Monoclinic CuBi2ReO6 from first principles

This crystal was built from CuBi2MnO6 (C2/m) by replacing Mn by Re.

The geometry is from r2SCAN (our DFT code, 500 eV cutoff) under symmetry constraints. Values from the hybrid HSE06 (our DFT code) and PBEsol (our DFT code) follow a separate relaxation.

Computing times, on virtual CPUs of a shared AMD EPYC server
Method | k-points | One run
r2SCAN (our DFT code) | 7×7×7 | 1.7 min on 1 CPU
PBEsol (our DFT code) | 7×7×7 | 62 s on 1 CPU
r2SCAN (our DFT code, second run) | 7×7×7 | 44 s on 1 CPU
HSE06 (our DFT code) | 7×7×7 | 45 s on 8 CPUs
HISS (our DFT code) | 7×7×7 | 58 s on 8 CPUs
One run is the wall time to compute the 10-atom cell from scratch, at fixed geometry with those k-points, plus any analysis of its bands, orbitals and charges, which differs between methods.

A machine-learned potential finds that this structure, once disturbed, distorts and gains at least 42 meV per atom. Spin-orbit coupling is left out of the properties listed below, though the crystal holds Bi and Re. The density of states is a broadened average over interpolated bands, and can be 20% or more from the value at the Fermi level itself.

Property | Method and value
Band gap (eV) | r2SCAN gives 0.31, HSE06 gives 1.49, PBEsol gives 0.00
Formation energy (eV/atom) | r2SCAN gives −1.187, HSE06 gives −1.053, PBEsol gives −1.130
Volume per atom (Å³) | r2SCAN gives 13.33, HSE06 gives 13.64, PBEsol gives 12.99
Density of states at E_F (states/eV per atom) | PBEsol gives 0.27

In r2SCAN the valence edge is mainly Cu d, Re d and O p; the conduction edge is mainly Re d and Bi p. In VASP, PBEsol gives a density of states at E_F of 0.34 states/eV per atom (while in our DFT code it gives 0.27 states/eV per atom). The hybrid HISS in our DFT code disagrees on the band gap, giving 2.23 eV.

At 0 K, r2SCAN finds it unstable, with imaginary vibration at the zone centre (down to 67i cm⁻¹).

The crystal is monoclinic (C2/m). Its primitive cell in POSCAR format:
CuBi2ReO6
1.0
5.0369 -2.7095 0.2221
5.0369 2.7095 0.2221
-1.9872 0 4.7962
O Re Cu Bi
6 1 1 2
Direct
0.3478 0.3478 0.1897
0.6522 0.6522 0.8103
0.8465 0.3671 0.3301
0.1535 0.6329 0.6699
0.6329 0.1535 0.6699
0.3671 0.8465 0.3301
0.5 0.5 0.5
0 0 0
0.2175 0.2175 0.7008
0.7825 0.7825 0.2992